Relaxed structures: Li3ScB2O6

In Li3ScB2O6, one B atom in 8 was replaced by Al, Si or Zn. All runs used one cell of 48 atoms, in which the atoms and the lattice relaxed.

Li3ScB2O6 (P21/c), relaxed in HSE06:
{"group": "P2_1/c", "cell": {"a": 4.758, "b": 5.94, "c": 9.377, "beta": 119.69}, "sites": [["B", "4e", 0.3889, 0.6944, 0.375], ["Li", "2a", 0, 0, 0], ["Li", "4e", 0.3127, 0.2484, 0.7969], ["O", "4e", 0.1212, 0.7364, 0.3898], ["O", "4e", 0.3098, 0.2471, 0.4979], ["O", "4e", 0.3677, 0.5863, 0.2401], ["Sc", "2c", 0, 0, 0.5]]}

Al substituting for B in Li3ScB2O6 (P21/c), 1 in 8, relaxed in r2SCAN+D3(BJ):
48
Lattice="4.638 5.7285 0.0773 4.9614 -5.9883 -0.0535 -0.1211 -0.0868 -8.2079" pbc="T T T"
Sc 4.681 -3.154 -8.199
Li -0.008 -0.066 -8.075
O 3.014 1.304 -8.113
O 8.054 1.091 -7.906
O 3.617 -1.572 -7.281
B 2.274 -1.259 -7.173
O 3.475 4.216 -7.176
B 7.159 -1.318 -7.144
Li 2.201 1.363 -6.452
Li 7.01 1.276 -6.375
O 5.513 -3.548 -6.274
O 5.308 2.189 -6.232
O 1.747 -0.624 -6.068
O 6.583 -0.784 -6.035
Li 4.825 -1.6 -5.742
Li 4.709 4.104 -5.708
B 4.962 -4.199 -5.178
B 4.802 1.574 -5.106
O 3.612 -4.353 -5.019
O 3.447 1.415 -4.948
Li 7.211 -3.151 -4.268
O 5.811 -4.641 -4.183
Li 2.435 -3.051 -4.07
O 3.856 -1.537 -4.082
Sc 7.22 -0.267 -4.086
Sc 2.33 -0.112 -4.081
O 5.658 1.183 -4.094
O 3.727 4.207 -4.117
O 6.064 -1.832 -3.249
B 4.708 -1.926 -3.068
O 5.896 4.056 -3.15
B 4.536 3.879 -3.048
Li 4.849 -4.578 -2.533
Li 4.575 1.378 -2.496
O 7.943 0.067 -2.255
O 2.879 0.419 -2.073
O 4.176 -2.462 -1.91
O 3.996 3.27 -1.936
Li 7.291 -1.911 -1.801
Li 2.441 -1.549 -1.684
O 5.992 -4.48 -1.007
B 2.344 1.116 -1.004
O 5.602 1.276 -0.938
Al 7.08 0.46 -0.836
Li 4.461 -0.044 -0.164
O 6.519 -1.203 -0.145
O 1.55 -1.45 -0.027
Sc 4.704 2.784 0.018

Si substituting for B in Li3ScB2O6 (P21/c), 1 in 8, spin-polarized, relaxed in HSE06:
48
Lattice="4.681 5.9249 -0.0285 4.8564 -6.0701 -0.0072 -0.069 0.0175 -8.2234" pbc="T T T"
Sc 4.794 -3.033 -8.164
O 3.171 1.471 -8.207
O 8.034 1.353 -8.056
Li 0.064 0.039 -8.022
O 3.527 4.502 -7.375
O 3.683 -1.454 -7.304
B 7.02 -1.272 -7.277
B 2.329 -1.196 -7.187
Li 2.241 1.55 -6.554
Li 7.005 1.444 -6.464
O 5.263 2.361 -6.315
O 5.373 -3.644 -6.187
O 6.513 -0.688 -6.113
O 1.776 -0.586 -6.084
Li 4.724 4.344 -5.814
Li 4.831 -1.623 -5.721
B 4.76 1.728 -5.194
B 4.847 -4.281 -5.096
O 3.413 1.53 -5.015
O 8.178 1.472 -4.977
Li 7.117 -3.125 -4.247
Sc 7.12 -0.162 -4.214
O 5.616 1.337 -4.184
O 3.764 4.433 -4.193
O 5.697 -4.686 -4.088
O 3.829 -1.537 -4.068
Sc 2.34 -0.058 -4.112
Li 7.063 2.847 -4.061
O 6.046 -1.73 -3.276
O 5.939 4.289 -3.251
B 4.701 -1.905 -3.064
B 4.588 4.09 -3.142
Li 4.57 1.528 -2.568
Li 4.778 -4.572 -2.445
O 7.823 0.325 -2.286
O 2.916 0.491 -2.132
O 4.042 3.471 -2.035
O 4.227 -2.49 -1.912
Li 7.268 -1.699 -1.84
Li 2.466 -1.553 -1.677
O 5.738 1.546 -1.075
B 2.397 1.142 -1.033
O 5.924 -4.619 -0.91
Si 7.086 0.71 -0.913
O 6.494 -0.747 -0.299
Sc 4.682 2.986 -0.053
O 1.554 -1.523 -0.01
Li 4.592 0.051 -0.032

Si substituting for B in Li3ScB2O6 (P21/c), 1 in 8, spin-polarized, relaxed in PBEsol:
48
Lattice="4.6595 5.8441 -0.029 4.903 -6.0418 -0.0234 -0.055 0.0071 -8.2308" pbc="T T T"
Sc 4.84 -3.017 -8.197
O 3.19 1.426 -8.204
O 8.08 1.265 -8.062
Li 0.081 0.052 -8.014
O 3.525 4.41 -7.373
O 3.708 -1.47 -7.319
B 7.063 -1.329 -7.28
B 2.352 -1.188 -7.204
Li 2.248 1.528 -6.56
Li 7.036 1.39 -6.476
O 5.295 2.312 -6.331
O 5.424 -3.639 -6.22
O 6.559 -0.713 -6.127
O 1.794 -0.574 -6.097
Li 4.726 4.273 -5.811
Li 4.857 -1.632 -5.735
B 4.784 1.684 -5.202
B 4.898 -4.267 -5.115
O 8.201 1.431 -4.974
O 3.428 1.511 -5.018
Li 7.157 -3.137 -4.28
Sc 7.143 -0.206 -4.224
O 5.64 1.277 -4.188
O 3.738 4.369 -4.198
O 5.757 -4.684 -4.108
O 3.842 -1.527 -4.093
Sc 2.352 -0.068 -4.122
Li 7.075 2.78 -4.067
O 6.066 -1.774 -3.299
O 5.933 4.2 -3.276
B 4.575 4.014 -3.151
B 4.711 -1.919 -3.087
Li 4.581 1.471 -2.577
Li 4.814 -4.546 -2.47
O 7.85 0.251 -2.297
O 2.916 0.461 -2.138
O 4.039 3.39 -2.033
O 4.221 -2.504 -1.932
Li 7.296 -1.774 -1.863
Li 2.478 -1.553 -1.694
O 5.744 1.475 -1.068
B 2.4 1.127 -1.037
O 5.975 -4.563 -0.939
Si 7.104 0.636 -0.919
O 6.496 -0.848 -0.312
Li 4.601 0.028 -0.051
Sc 4.688 2.934 -0.055
O 1.558 -1.489 -0.031

Si substituting for B in Li3ScB2O6 (P21/c), 1 in 8, spin-polarized, relaxed in r2SCAN:
48
Lattice="4.6566 5.8653 -0.0338 4.8925 -6.0576 -0.0172 -0.056 0.0147 -8.229" pbc="T T T"
Sc 4.847 -3.012 -8.184
O 3.181 1.439 -8.2
O 8.062 1.284 -8.067
Li 0.075 0.056 -8.017
O 3.514 4.438 -7.377
O 3.7 -1.459 -7.31
B 7.041 -1.322 -7.285
B 2.346 -1.185 -7.2
Li 2.245 1.518 -6.553
Li 7.025 1.4 -6.479
O 5.29 2.333 -6.318
O 5.426 -3.636 -6.191
O 6.535 -0.706 -6.134
O 1.784 -0.568 -6.101
Li 4.719 4.291 -5.819
Li 4.847 -1.632 -5.73
B 4.776 1.698 -5.198
B 4.89 -4.273 -5.102
O 8.193 1.44 -4.985
O 3.425 1.52 -5.02
Li 7.139 -3.139 -4.282
Sc 7.135 -0.198 -4.226
O 5.628 1.291 -4.185
O 3.743 4.387 -4.203
O 5.737 -4.692 -4.091
O 3.84 -1.534 -4.09
Sc 2.347 -0.066 -4.115
Li 7.066 2.795 -4.07
O 6.056 -1.769 -3.295
O 5.925 4.216 -3.269
B 4.57 4.031 -3.154
B 4.706 -1.921 -3.085
Li 4.576 1.488 -2.576
Li 4.8 -4.548 -2.455
O 7.837 0.265 -2.291
O 2.926 0.458 -2.124
O 4.027 3.408 -2.044
O 4.217 -2.512 -1.936
Li 7.289 -1.75 -1.867
Li 2.478 -1.558 -1.69
O 5.742 1.487 -1.074
B 2.4 1.126 -1.034
O 5.968 -4.589 -0.935
Si 7.094 0.649 -0.92
O 6.49 -0.825 -0.321
Li 4.59 0.029 -0.067
Sc 4.682 2.944 -0.057
O 1.56 -1.497 -0.029

Si substituting for B in Li3ScB2O6 (P21/c), 1 in 8, spin-polarized, relaxed in r2SCAN+D3(BJ):
48
Lattice="4.6159 5.7991 -0.036 4.8931 -6.0236 -0.0234 -0.0485 0.0122 -8.1979" pbc="T T T"
Sc 4.869 -2.984 -8.156
O 3.173 1.4 -8.153
Li 0.083 0.064 -7.979
O 8.038 1.238 -8.036
O 3.695 -1.46 -7.278
B 7.016 -1.35 -7.261
O 3.488 4.384 -7.348
B 2.345 -1.174 -7.177
Li 6.999 1.367 -6.464
Li 2.236 1.486 -6.523
O 5.283 2.306 -6.294
O 5.443 -3.616 -6.165
O 6.509 -0.718 -6.122
O 1.775 -0.556 -6.083
Li 4.688 4.241 -5.8
Li 4.831 -1.627 -5.71
B 4.762 1.671 -5.179
B 4.895 -4.249 -5.082
O 3.411 1.506 -5.003
O 3.541 -4.384 -4.937
Li 7.114 -3.135 -4.297
Sc 7.11 -0.221 -4.215
O 5.605 1.255 -4.166
O 3.712 4.335 -4.195
O 5.731 -4.677 -4.07
O 3.827 -1.531 -4.087
Sc 2.339 -0.072 -4.097
Li 7.026 2.747 -4.065
O 6.036 -1.789 -3.292
O 5.887 4.144 -3.26
B 4.687 -1.926 -3.082
B 4.533 3.972 -3.146
Li 4.555 1.456 -2.57
Li 4.794 -4.513 -2.444
O 7.814 0.222 -2.285
O 2.924 0.431 -2.108
O 3.988 3.348 -2.039
O 4.194 -2.512 -1.936
Li 7.261 -1.78 -1.873
Li 2.473 -1.565 -1.69
O 5.716 1.447 -1.075
B 2.392 1.105 -1.027
O 5.969 -4.553 -0.946
Si 7.065 0.608 -0.92
O 6.449 -0.872 -0.335
Li 4.559 0.004 -0.104
Sc 4.656 2.902 -0.057
O 1.558 -1.471 -0.043

Zn substituting for B in Li3ScB2O6 (P21/c), 1 in 8, spin-polarized, relaxed in HSE06:
48
Lattice="4.7058 5.9409 0.0259 4.8831 -6.0852 -0.1241 -0.0174 -0.1025 -8.1912" pbc="T T T"
O 1.474 -1.607 -8.219
Li 0.027 -0.072 -8.175
Sc 4.648 2.904 -8.15
Li 4.662 -0.075 -8.083
O 3.166 1.41 -8.133
O 8.18 1.358 -7.951
O 3.686 -1.554 -7.351
O 8.476 -1.592 -7.375
B 7.138 -1.303 -7.287
B 2.346 -1.28 -7.198
Li 2.275 1.379 -6.471
Li 6.998 1.361 -6.538
O 5.466 -3.638 -6.351
O 6.572 -0.687 -6.194
O 5.351 2.37 -6.161
O 1.837 -0.632 -6.09
Li 4.863 -1.657 -5.804
Li 4.826 4.322 -5.744
B 4.927 -4.307 -5.269
O 3.584 -4.514 -5.11
B 4.861 1.684 -5.068
O 3.519 1.438 -4.932
O 5.805 -4.715 -4.286
O 3.875 -1.572 -4.171
Sc 7.269 -0.232 -4.237
Li 7.131 2.844 -4.189
O 3.798 4.29 -4.179
Sc 2.389 -0.113 -4.105
O 5.733 1.282 -4.065
Li 2.354 2.879 -4.122
O 6.077 -1.776 -3.312
B 4.724 -1.953 -3.154
O 5.975 4.278 -3.215
B 4.626 4.031 -3.1
Li 4.929 -4.709 -2.638
O 8.18 0.047 -2.457
Li 4.587 1.469 -2.445
O 2.901 0.475 -2.09
O 4.169 -2.557 -2.04
O 4.106 3.393 -1.989
Li 7.339 -1.718 -1.844
Li 2.449 -1.521 -1.673
Zn 7.218 0.949 -1.28
O 5.931 -4.602 -1.042
B 2.378 1.162 -1.007
O 5.62 1.419 -0.734
O 6.35 -1.506 -0.181
Sc 4.887 -2.979 -0.118

Zn substituting for B in Li3ScB2O6 (P21/c), 1 in 8, spin-polarized, relaxed in PBEsol:
48
Lattice="4.7123 5.91 0.0284 4.8836 -6.0487 -0.1216 -0.0216 -0.1019 -8.1887" pbc="T T T"
Li 4.894 -6.075 -8.21
O 3.207 1.375 -8.154
Sc 4.666 2.907 -8.158
Li 4.763 -0.129 -8.015
O 8.238 1.327 -7.948
O 8.461 -1.601 -7.358
O 3.678 -1.559 -7.333
B 7.123 -1.287 -7.281
B 2.336 -1.262 -7.203
Li 7.035 1.381 -6.555
Li 2.283 1.386 -6.486
O 5.49 -3.587 -6.324
O 6.552 -0.648 -6.191
O 5.368 2.382 -6.168
O 1.81 -0.592 -6.105
Li 4.868 -1.657 -5.788
Li 4.822 4.306 -5.734
B 4.932 -4.27 -5.25
O 3.581 -4.479 -5.101
B 4.864 1.687 -5.078
O 3.514 1.435 -4.956
O 5.806 -4.684 -4.255
O 3.853 -1.566 -4.176
Sc 7.252 -0.212 -4.232
Li 7.124 2.83 -4.178
O 3.776 4.276 -4.182
Sc 2.382 -0.107 -4.116
O 5.73 1.28 -4.061
Li 2.341 2.869 -4.141
O 6.069 -1.761 -3.323
B 4.713 -1.952 -3.16
O 5.971 4.252 -3.234
B 4.615 4.011 -3.104
Li 4.903 -4.636 -2.614
O 8.163 0.051 -2.452
Li 4.613 1.437 -2.433
O 2.914 0.448 -2.123
O 4.165 -2.584 -2.048
O 4.101 3.371 -1.983
Li 7.316 -1.717 -1.835
Li 2.453 -1.531 -1.696
Zn 7.245 0.949 -1.226
O 5.967 -4.566 -1.03
B 2.406 1.134 -1.034
O 5.613 1.403 -0.716
O 6.326 -1.483 -0.179
Sc 4.857 -2.99 -0.102
O 1.488 -1.487 -0.049

Zn substituting for B in Li3ScB2O6 (P21/c), 1 in 8, spin-polarized, relaxed in r2SCAN:
48
Lattice="4.7057 5.9206 0.0233 4.8929 -6.0723 -0.1258 -0.0134 -0.1017 -8.1742" pbc="T T T"
Li 4.901 -6.116 -8.264
O 3.197 1.379 -8.116
Sc 4.655 2.901 -8.135
Li 4.725 -0.118 -8.035
O 8.231 1.313 -7.957
O 8.467 -1.609 -7.353
O 3.681 -1.57 -7.329
B 7.133 -1.296 -7.279
B 2.343 -1.274 -7.191
Li 7.033 1.366 -6.554
Li 2.282 1.376 -6.46
O 5.505 -3.602 -6.316
O 6.563 -0.658 -6.194
O 1.827 -0.606 -6.092
O 5.379 2.381 -6.143
Li 4.875 -1.663 -5.792
Li 4.827 4.318 -5.734
B 4.947 -4.287 -5.248
O 3.599 -4.49 -5.103
B 4.874 1.684 -5.059
O 3.528 1.442 -4.933
O 5.816 -4.707 -4.257
O 3.874 -1.568 -4.174
Sc 7.269 -0.224 -4.233
Li 7.13 2.834 -4.191
O 3.79 4.29 -4.176
Sc 2.39 -0.112 -4.097
Li 2.348 2.876 -4.129
O 5.739 1.273 -4.048
O 6.079 -1.777 -3.315
B 4.725 -1.962 -3.161
O 5.974 4.246 -3.219
B 4.62 4.011 -3.101
Li 4.916 -4.647 -2.619
O 8.187 0.043 -2.438
Li 4.599 1.445 -2.44
O 4.17 -2.599 -2.058
O 2.924 0.441 -2.091
O 4.094 3.368 -1.992
Li 7.333 -1.728 -1.839
Li 2.461 -1.539 -1.681
Zn 7.226 0.946 -1.257
O 5.972 -4.589 -1.047
B 2.402 1.137 -1.014
O 5.618 1.404 -0.727
O 6.335 -1.489 -0.193
Sc 4.878 -3.002 -0.113
O 1.484 -1.497 -0.044

Zn substituting for B in Li3ScB2O6 (P21/c), 1 in 8, spin-polarized, relaxed in r2SCAN+D3(BJ):
48
Lattice="4.6772 5.8767 0.0196 4.884 -6.0435 -0.1323 -0.004 -0.1034 -8.1263" pbc="T T T"
Sc 4.635 2.869 -8.085
Li 4.711 -0.125 -7.998
O 3.193 1.349 -8.047
O 8.213 1.27 -7.918
O 3.671 -1.574 -7.295
O 8.438 -1.615 -7.318
B 2.338 -1.266 -7.154
B 7.109 -1.29 -7.249
Li 7.007 1.35 -6.53
Li 2.275 1.367 -6.412
O 5.509 -3.576 -6.284
O 6.535 -0.652 -6.167
O 1.825 -0.6 -6.055
O 5.377 2.367 -6.102
Li 4.865 -1.656 -5.77
Li 4.809 4.296 -5.709
B 4.946 -4.262 -5.222
O 3.598 -4.459 -5.079
B 4.867 1.669 -5.023
O 3.521 1.434 -4.897
O 5.809 -4.687 -4.232
O 3.865 -1.566 -4.168
Sc 7.25 -0.235 -4.215
Li 7.099 2.808 -4.181
O 3.771 4.259 -4.165
Sc 2.385 -0.118 -4.068
Li 2.34 2.853 -4.099
O 5.727 1.252 -4.012
O 6.062 -1.785 -3.299
B 4.709 -1.967 -3.155
O 5.947 4.197 -3.198
B 4.594 3.971 -3.086
Li 4.904 -4.608 -2.611
O 8.182 0.012 -2.419
Li 4.583 1.421 -2.426
O 4.144 -2.615 -2.064
O 2.929 0.414 -2.068
O 4.056 3.321 -1.988
Li 7.308 -1.742 -1.835
Li 2.458 -1.548 -1.671
Zn 7.195 0.923 -1.271
O 5.966 -4.561 -1.059
B 2.399 1.118 -1.001
O 5.6 1.393 -0.73
O 6.305 -1.472 -0.215
Li 4.897 -5.996 -0.14
Sc 4.867 -2.993 -0.121
O 1.47 -1.476 -0.057
